Relaxed structures: Y2O3

Biaxial strain was applied to Y2O3 in the (11-20) plane. Positive strain is tensile. The atoms and the rest of the lattice relaxed, so that the only stress is the imposed one.

Y2O3 (P-3m1), +1% biaxial strain in the (11-20) plane, relaxed in PBEsol (VASP):
{"group": "C2/m", "cell": {"a": 6.363, "b": 3.603, "c": 5.841, "beta": 90.0}, "sites": [["O", "2a", 0, 0, 0], ["O", "4i", 0.1658, 0.5, 0.3541], ["Y", "4i", 0.1643, 0.5, 0.7506]]}

Y2O3 (P-3m1), +2% biaxial strain in the (11-20) plane, relaxed in PBEsol (VASP):
{"group": "C2/m", "cell": {"a": 6.426, "b": 3.57, "c": 5.899, "beta": 90.0}, "sites": [["O", "2a", 0, 0, 0], ["O", "4i", 0.1651, 0.5, 0.3547], ["Y", "4i", 0.162, 0.5, 0.7499]]}

Y2O3 (P-3m1), +3% biaxial strain in the (11-20) plane, relaxed in PBEsol (VASP):
{"group": "C2/m", "cell": {"a": 6.489, "b": 3.539, "c": 5.956, "beta": 90.0}, "sites": [["O", "2a", 0, 0, 0], ["O", "4i", 0.1645, 0.5, 0.3551], ["Y", "4i", 0.1596, 0.5, 0.7492]]}

Y2O3 (P-3m1), +3% biaxial strain in the (11-20) plane, other dimensions held, relaxed in PBEsol (VASP):
{"group": "C2/m", "cell": {"a": 6.489, "b": 3.637, "c": 5.956, "beta": 90.0}, "sites": [["O", "2a", 0, 0, 0], ["O", "4i", 0.1657, 0.5, 0.3545], ["Y", "4i", 0.1628, 0.5, 0.7478]]}
